Relaxed structures: ZrSnS3Se

Sheets with different numbers of (001) layers were taken from layered ZrSnS3Se, stacked as in the bulk. Indices refer to the conventional cell of the ordered crystal (Pmn21). Each sheet stands free in vacuum, and its atoms and in-plane lattice relaxed.

ZrSnS3Se (Pmn21), relaxed in r2SCAN+D3(BJ)-ATM (our DFT code):
{"group": "Pmn2_1", "cell": {"a": 3.701, "b": 6.509, "c": 12.11}, "sites": [["S", "2a", 0, 0.077, 0.3736], ["S", "2a", 0, 0.7298, 0.1069], ["S", "2a", 0, 0.7545, 0.6091], ["Se", "2a", 0, 0.4081, 0.8561], ["Sn", "2a", 0, 0.4189, 0.4817], ["Zr", "2a", 0, 0.0713, 0.9995]]}

A sheet of ZrSnS3Se (Pmn21), 1 layer, relaxed in HSE06+D3 (VASP):
6
Lattice="6.4759 0 0 0 3.6837 0 0 0 16.1352" pbc="T T F"
S 4.881 1.842 6.533
S 1.75 0 6.567
Zr 6.006 0 7.868
Sn 2.7 1.842 8.079
S 0.487 1.842 9.392
Se 3.82 0 9.6

A sheet of ZrSnS3Se (Pmn21), 1 layer, relaxed in rVV10 (our DFT code):
6
Lattice="6.612 0 0 0 3.7435 0 0 0 16.1352" pbc="T T F"
S 5.008 1.872 6.49
S 1.799 0 6.56
Zr 6.134 0 7.778
Sn 2.705 1.872 8.168
S 0.445 1.872 9.403
Se 3.964 0 9.641

A sheet of ZrSnS3Se (Pmn21), 1 layer, relaxed in r2SCAN+D3(BJ) (our DFT code):
6
Lattice="6.495 0 0 0 3.6974 0 0 0 16.1352" pbc="T T F"
S 4.889 1.849 6.534
S 1.749 0 6.56
Zr 6.027 0 7.865
Sn 2.711 1.849 8.079
S 0.49 1.849 9.393
Se 3.835 0 9.608

A sheet of ZrSnS3Se (Pmn21), 1 layer, relaxed in r2SCAN+D3(BJ)-ATM (our DFT code):
6
Lattice="6.497 0 0 0 3.6982 0 0 0 16.1352" pbc="T T F"
S 4.89 1.849 6.535
S 1.749 0 6.561
Zr 6.029 0 7.865
Sn 2.712 1.849 8.079
S 0.491 1.849 9.392
Se 3.836 0 9.607

A sheet of ZrSnS3Se (Pmn21), 2 layers, relaxed in HSE06+D3 (VASP):
12
Lattice="6.4767 0 0 0 3.6835 0 0 0 22.017" pbc="T T F"
S 1.763 0 6.4
S 4.895 1.842 6.361
Zr 6.017 0 7.696
Sn 2.711 1.842 7.911
S 0.497 1.842 9.221
Se 3.834 0 9.426
S 1.588 0 12.587
S 4.711 1.842 12.624
Zr 0.459 1.842 13.907
Sn 3.767 0 14.143
S 5.981 0 15.439
Se 2.637 1.842 15.654

A sheet of ZrSnS3Se (Pmn21), 2 layers, relaxed in rVV10 (our DFT code):
12
Lattice="6.6278 0 0 0 3.7504 0 0 0 22.017" pbc="T T F"
S 1.82 0 6.538
S 5.04 1.875 6.45
Zr 6.157 0 7.735
Sn 2.714 1.875 8.147
S 0.45 1.875 9.368
Se 3.992 0 9.604
S 1.61 0 12.412
S 4.811 1.875 12.477
Zr 0.469 1.875 13.677
Sn 3.901 0 14.098
S 6.172 0 15.305
Se 2.631 1.875 15.558

A sheet of ZrSnS3Se (Pmn21), 2 layers, relaxed in r2SCAN+D3(BJ) (our DFT code):
12
Lattice="6.4977 0 0 0 3.698 0 0 0 22.017" pbc="T T F"
S 1.758 0 6.485
S 4.911 1.849 6.46
Zr 6.041 0 7.801
Sn 2.729 1.849 7.993
S 0.505 1.849 9.322
Se 3.844 0 9.526
S 1.598 0 12.494
S 4.733 1.849 12.521
Zr 0.457 1.849 13.81
Sn 3.773 0 14.048
S 5.995 0 15.345
Se 2.641 1.849 15.566

A sheet of ZrSnS3Se (Pmn21), 2 layers, relaxed in r2SCAN+D3(BJ)-ATM (our DFT code):
12
Lattice="6.5024 0 0 0 3.7 0 0 0 22.017" pbc="T T F"
S 4.913 1.85 6.442
S 1.759 0 6.467
Zr 6.045 0 7.781
Sn 2.73 1.85 7.975
S 0.505 1.85 9.302
Se 3.847 0 9.507
S 1.6 0 12.514
S 4.737 1.85 12.541
Zr 0.458 1.85 13.828
Sn 3.777 0 14.067
S 6 0 15.363
Se 2.644 1.85 15.584

A sheet of ZrSnS3Se (Pmn21), 3 layers, relaxed in HSE06+D3 (VASP):
18
Lattice="6.477 0 0 0 3.6832 0 0 0 27.8988" pbc="T T F"
S 1.759 0 6.239
S 4.891 1.842 6.2
Zr 6.013 0 7.535
Sn 2.707 1.842 7.75
S 0.492 1.842 9.06
Se 3.83 0 9.265
S 1.586 0 12.417
S 4.712 1.842 12.457
Zr 0.461 1.842 13.74
Sn 3.768 0 13.972
S 5.982 0 15.27
Se 2.638 1.842 15.479
S 4.88 1.842 18.629
S 1.757 0 18.667
Zr 6.01 0 19.949
Sn 2.701 1.842 20.186
S 0.488 1.842 21.482
Se 3.831 0 21.696

A sheet of ZrSnS3Se (Pmn21), 3 layers, relaxed in rVV10 (our DFT code):
18
Lattice="6.6353 0 0 0 3.753 0 0 0 27.8988" pbc="T T F"
S 5.04 1.876 6.429
S 1.814 0 6.52
Zr 6.155 0 7.711
Sn 2.706 1.876 8.13
S 0.441 1.876 9.347
Se 3.99 0 9.581
S 1.611 0 12.374
S 4.82 1.876 12.453
Zr 0.478 1.876 13.639
Sn 3.917 0 14.073
S 6.191 0 15.272
Se 2.634 1.876 15.521
S 5.016 1.876 18.314
S 1.81 0 18.382
Zr 6.156 0 19.577
Sn 2.718 1.876 20.003
S 0.446 1.876 21.206
Se 3.994 0 21.457

A sheet of ZrSnS3Se (Pmn21), 3 layers, relaxed in r2SCAN+D3(BJ) (our DFT code):
18
Lattice="6.4991 0 0 0 3.6981 0 0 0 27.8988" pbc="T T F"
S 1.751 0 6.421
S 4.904 1.849 6.395
Zr 6.034 0 7.737
Sn 2.722 1.849 7.929
S 0.497 1.849 9.257
Se 3.837 0 9.46
S 1.596 0 12.42
S 4.742 1.849 12.446
Zr 0.463 1.849 13.746
Sn 3.776 0 13.963
S 5.999 0 15.274
Se 2.65 1.849 15.483
S 4.891 1.849 18.441
S 1.756 0 18.468
Zr 6.033 0 19.755
Sn 2.715 1.849 19.995
S 0.493 1.849 21.29
Se 3.849 0 21.512

A sheet of ZrSnS3Se (Pmn21), 3 layers, relaxed in r2SCAN+D3(BJ)-ATM (our DFT code):
18
Lattice="6.5045 0 0 0 3.7005 0 0 0 27.8988" pbc="T T F"
S 1.754 0 6.381
S 4.909 1.85 6.355
Zr 6.041 0 7.694
Sn 2.725 1.85 7.889
S 0.499 1.85 9.214
Se 3.842 0 9.419
S 1.595 0 12.42
S 4.744 1.85 12.446
Zr 0.462 1.85 13.745
Sn 3.778 0 13.963
S 6.002 0 15.273
Se 2.651 1.85 15.484
S 1.758 0 18.51
S 4.896 1.85 18.483
Zr 6.038 0 19.797
Sn 2.718 1.85 20.036
S 0.494 1.85 21.331
Se 3.852 0 21.552

A sheet of ZrSnS3Se (Pmn21), 5 layers, relaxed in HSE06+D3 (VASP):
30
Lattice="6.4773 0 0 0 3.6834 0 0 0 39.6625" pbc="T T F"
S 1.762 0 5.945
S 4.895 1.842 5.907
Zr 6.017 0 7.243
Sn 2.712 1.842 7.454
S 0.497 1.842 8.766
Se 3.833 0 8.971
S 1.584 0 12.124
S 4.711 1.842 12.163
Zr 0.459 1.842 13.449
Sn 3.764 0 13.676
S 5.979 0 14.976
Se 2.637 1.842 15.184
S 1.76 0 18.338
S 4.887 1.842 18.299
Zr 6.011 0 19.622
Sn 2.706 1.842 19.852
S 0.492 1.842 21.151
Se 3.834 0 21.359
S 1.585 0 24.474
S 4.711 1.842 24.513
Zr 0.46 1.842 25.796
Sn 3.766 0 26.027
S 5.98 0 27.325
Se 2.637 1.842 27.535
S 1.762 0 30.725
S 4.885 1.842 30.688
Zr 6.014 0 32.007
Sn 2.706 1.842 32.243
S 0.492 1.842 33.539
Se 3.836 0 33.753

A sheet of ZrSnS3Se (Pmn21), 5 layers, relaxed in rVV10 (our DFT code):
30
Lattice="6.6448 0 0 0 3.7553 0 0 0 39.6625" pbc="T T F"
S 5.056 1.878 6.41
S 1.82 0 6.513
Zr 6.16 0 7.69
Sn 2.697 1.878 8.129
S 0.435 1.878 9.334
Se 3.999 0 9.564
S 1.615 0 12.348
S 4.829 1.878 12.43
Zr 0.482 1.878 13.609
Sn 3.929 0 14.051
S 6.205 0 15.244
Se 2.639 1.878 15.492
S 1.814 0 18.338
S 5.029 1.878 18.254
Zr 6.16 0 19.517
Sn 2.714 1.878 19.959
S 0.438 1.878 21.151
Se 4.004 0 21.399
S 1.616 0 24.162
S 4.833 1.878 24.246
Zr 0.486 1.878 25.426
Sn 3.932 0 25.867
S 6.207 0 27.06
Se 2.642 1.878 27.308
S 5.026 1.878 30.089
S 1.81 0 30.163
Zr 6.161 0 31.351
Sn 2.714 1.878 31.786
S 0.442 1.878 32.983
Se 3.999 0 33.232

A sheet of ZrSnS3Se (Pmn21), 5 layers, relaxed in r2SCAN+D3(BJ) (our DFT code):
30
Lattice="6.5002 0 0 0 3.6984 0 0 0 39.6625" pbc="T T F"
S 1.753 0 6.295
S 4.907 1.849 6.269
Zr 6.037 0 7.61
Sn 2.724 1.849 7.802
S 0.499 1.849 9.13
Se 3.84 0 9.334
S 1.595 0 12.293
S 4.741 1.849 12.319
Zr 0.462 1.849 13.618
Sn 3.775 0 13.835
S 5.999 0 15.145
Se 2.649 1.849 15.355
S 1.755 0 18.329
S 4.902 1.849 18.302
Zr 6.035 0 19.626
Sn 2.721 1.849 19.846
S 0.498 1.849 21.155
Se 3.848 0 21.365
S 1.596 0 24.312
S 4.743 1.849 24.338
Zr 0.464 1.849 25.636
Sn 3.777 0 25.855
S 6.001 0 27.164
Se 2.65 1.849 27.374
S 4.893 1.849 30.331
S 1.758 0 30.358
Zr 6.035 0 31.645
Sn 2.717 1.849 31.885
S 0.494 1.849 33.18
Se 3.851 0 33.401

A sheet of ZrSnS3Se (Pmn21), 5 layers, relaxed in r2SCAN+D3(BJ)-ATM (our DFT code):
30
Lattice="6.5062 0 0 0 3.701 0 0 0 39.6625" pbc="T T F"
S 1.756 0 6.208
S 4.911 1.85 6.183
Zr 6.044 0 7.521
Sn 2.727 1.85 7.715
S 0.501 1.85 9.041
Se 3.844 0 9.246
S 1.599 0 12.246
S 4.749 1.85 12.272
Zr 0.465 1.85 13.57
Sn 3.783 0 13.789
S 6.007 0 15.098
Se 2.655 1.85 15.309
S 1.752 0 18.329
S 4.901 1.85 18.302
Zr 6.035 0 19.626
Sn 2.718 1.85 19.846
S 0.493 1.85 21.154
Se 3.846 0 21.365
S 1.599 0 24.358
S 4.748 1.85 24.385
Zr 0.465 1.85 25.682
Sn 3.783 0 25.902
S 6.007 0 27.21
Se 2.654 1.85 27.421
S 1.759 0 30.447
S 4.898 1.85 30.419
Zr 6.041 0 31.733
Sn 2.719 1.85 31.972
S 0.495 1.85 33.267
Se 3.854 0 33.488
